Relaxed structures: Mg5Hf3

In Mg5Hf3, one Mg atom in 20 (site 3 of 3) was replaced by In or Pb. All runs used one cell of 32 atoms, in which the atoms and the lattice relaxed.

Mg5Hf3 (P4/mmm), relaxed in r2SCAN (VASP):
{"group": "P4/mmm", "cell": {"a": 3.095, "c": 18.641}, "sites": [["Hf", "1b", 0, 0, 0.5], ["Hf", "2h", 0.5, 0.5, 0.3814], ["Mg", "1a", 0, 0, 0], ["Mg", "2g", 0, 0, 0.2522], ["Mg", "2h", 0.5, 0.5, 0.1253]]}

Mg5Hf3 (P4/mmm), relaxed in PBEsol (VASP):
{"group": "P4/mmm", "cell": {"a": 3.085, "c": 18.487}, "sites": [["Hf", "1b", 0, 0, 0.5], ["Hf", "2h", 0.5, 0.5, 0.383], ["Mg", "1a", 0, 0, 0], ["Mg", "2g", 0, 0, 0.2543], ["Mg", "2h", 0.5, 0.5, 0.1263]]}

Mg5Hf3 (P4/mmm), relaxed in vdW-DF2 (VASP) (doubtful: it relaxed to a cell whose proportions differ from the given one's by over 8%):
{"group": "P4/mmm", "cell": {"a": 3.209, "c": 17.701}, "sites": [["Hf", "1b", 0, 0, 0.5], ["Hf", "2h", 0.5, 0.5, 0.3747], ["Mg", "1a", 0, 0, 0], ["Mg", "2g", 0, 0, 0.2448], ["Mg", "2h", 0.5, 0.5, 0.1216]]}

In substituting for Mg (site 3 of 3) in Mg5Hf3 (P4/mmm), 1 in 20, relaxed in r2SCAN (VASP):
{"group": "I4mm", "cell": {"a": 6.184, "c": 37.35}, "sites": [["Hf", "2a", 0, 0, 0.0593], ["Hf", "2a", 0, 0, 0.441], ["Hf", "2a", 0, 0, 0.5594], ["Hf", "2a", 0, 0, 0.9406], ["Hf", "4b", 0, 0.5, 0.0591], ["Hf", "4b", 0, 0.5, 0.4404], ["Hf", "8c", 0.2499, 0.2499, 0], ["In", "2a", 0, 0, 0.3123], ["Mg", "2a", 0, 0, 0.1875], ["Mg", "2a", 0, 0, 0.687], ["Mg", "2a", 0, 0, 0.8125], ["Mg", "4b", 0, 0.5, 0.1876], ["Mg", "4b", 0, 0.5, 0.3129], ["Mg", "8c", 0.2493, 0.2493, 0.3761], ["Mg", "8c", 0.2494, 0.2494, 0.7502], ["Mg", "8c", 0.25, 0.25, 0.1239]]}

In substituting for Mg (site 3 of 3) in Mg5Hf3 (P4/mmm), 1 in 20, relaxed in PBEsol (VASP):
{"group": "I4mm", "cell": {"a": 6.157, "c": 37.12}, "sites": [["Hf", "2a", 0, 0, 0.0585], ["Hf", "2a", 0, 0, 0.4418], ["Hf", "2a", 0, 0, 0.5585], ["Hf", "2a", 0, 0, 0.9414], ["Hf", "4b", 0, 0.5, 0.0583], ["Hf", "4b", 0, 0.5, 0.4413], ["Hf", "8c", 0.2498, 0.2498, 0], ["In", "2a", 0, 0, 0.3129], ["Mg", "2a", 0, 0, 0.187], ["Mg", "2a", 0, 0, 0.6865], ["Mg", "2a", 0, 0, 0.813], ["Mg", "4b", 0, 0.5, 0.187], ["Mg", "4b", 0, 0.5, 0.3134], ["Mg", "8c", 0.2492, 0.2492, 0.3771], ["Mg", "8c", 0.2495, 0.2495, 0.7502], ["Mg", "8c", 0.2499, 0.2499, 0.6229]]}

In substituting for Mg (site 3 of 3) in Mg5Hf3 (P4/mmm), 1 in 20, relaxed in vdW-DF2 (VASP):
{"group": "I4mm", "cell": {"a": 6.304, "c": 37.457}, "sites": [["Hf", "2a", 0, 0, 0.0604], ["Hf", "2a", 0, 0, 0.4405], ["Hf", "2a", 0, 0, 0.5605], ["Hf", "2a", 0, 0, 0.9403], ["Hf", "4b", 0, 0.5, 0.0602], ["Hf", "4b", 0, 0.5, 0.44], ["Hf", "8c", 0.2499, 0.2499, 0.0003], ["In", "2a", 0, 0, 0.3117], ["Mg", "2a", 0, 0, 0.1875], ["Mg", "2a", 0, 0, 0.6866], ["Mg", "2a", 0, 0, 0.812], ["Mg", "4b", 0, 0.5, 0.1873], ["Mg", "4b", 0, 0.5, 0.3124], ["Mg", "8c", 0.2479, 0.2479, 0.7491], ["Mg", "8c", 0.2492, 0.2492, 0.8761], ["Mg", "8c", 0.2499, 0.2499, 0.1247]]}

Pb substituting for Mg (site 3 of 3) in Mg5Hf3 (P4/mmm), 1 in 20, relaxed in r2SCAN (VASP):
{"group": "I4mm", "cell": {"a": 6.2, "c": 37.352}, "sites": [["Hf", "2a", 0, 0, 0.0594], ["Hf", "2a", 0, 0, 0.4415], ["Hf", "2a", 0, 0, 0.5597], ["Hf", "2a", 0, 0, 0.9413], ["Hf", "4b", 0, 0.5, 0.0592], ["Hf", "4b", 0, 0.5, 0.4406], ["Hf", "8c", 0.2499, 0.2499, 0.0002], ["Mg", "2a", 0, 0, 0.1872], ["Mg", "2a", 0, 0, 0.6862], ["Mg", "2a", 0, 0, 0.8125], ["Mg", "4b", 0, 0.5, 0.1871], ["Mg", "4b", 0, 0.5, 0.3129], ["Mg", "8c", 0.2473, 0.2473, 0.749], ["Mg", "8c", 0.2493, 0.2493, 0.8769], ["Mg", "8c", 0.2495, 0.2495, 0.124], ["Pb", "2a", 0, 0, 0.3118]]}

Pb substituting for Mg (site 3 of 3) in Mg5Hf3 (P4/mmm), 1 in 20, relaxed in PBEsol (VASP):
{"group": "I4mm", "cell": {"a": 6.172, "c": 37.166}, "sites": [["Hf", "2a", 0, 0, 0.0585], ["Hf", "2a", 0, 0, 0.4424], ["Hf", "2a", 0, 0, 0.5588], ["Hf", "2a", 0, 0, 0.9422], ["Hf", "4b", 0, 0.5, 0.0583], ["Hf", "4b", 0, 0.5, 0.4417], ["Hf", "8c", 0.2499, 0.2499, 0.0003], ["Mg", "2a", 0, 0, 0.1866], ["Mg", "2a", 0, 0, 0.6856], ["Mg", "2a", 0, 0, 0.813], ["Mg", "4b", 0, 0.5, 0.1864], ["Mg", "4b", 0, 0.5, 0.3135], ["Mg", "8c", 0.2474, 0.2474, 0.7489], ["Mg", "8c", 0.2493, 0.2493, 0.8782], ["Mg", "8c", 0.2496, 0.2496, 0.1228], ["Pb", "2a", 0, 0, 0.3127]]}

Pb substituting for Mg (site 3 of 3) in Mg5Hf3 (P4/mmm), 1 in 20, relaxed in vdW-DF2 (VASP):
{"group": "I4mm", "cell": {"a": 6.319, "c": 37.545}, "sites": [["Hf", "2a", 0, 0, 0.0603], ["Hf", "2a", 0, 0, 0.4413], ["Hf", "2a", 0, 0, 0.5608], ["Hf", "2a", 0, 0, 0.941], ["Hf", "4b", 0, 0.5, 0.0602], ["Hf", "4b", 0, 0.5, 0.4406], ["Hf", "8c", 0.2499, 0.2499, 0.0007], ["Mg", "2a", 0, 0, 0.1869], ["Mg", "2a", 0, 0, 0.6856], ["Mg", "2a", 0, 0, 0.8121], ["Mg", "4b", 0, 0.5, 0.1867], ["Mg", "4b", 0, 0.5, 0.3127], ["Mg", "8c", 0.2454, 0.2454, 0.7475], ["Mg", "8c", 0.2478, 0.2478, 0.8773], ["Mg", "8c", 0.2493, 0.2493, 0.1246], ["Pb", "2a", 0, 0, 0.3114]]}
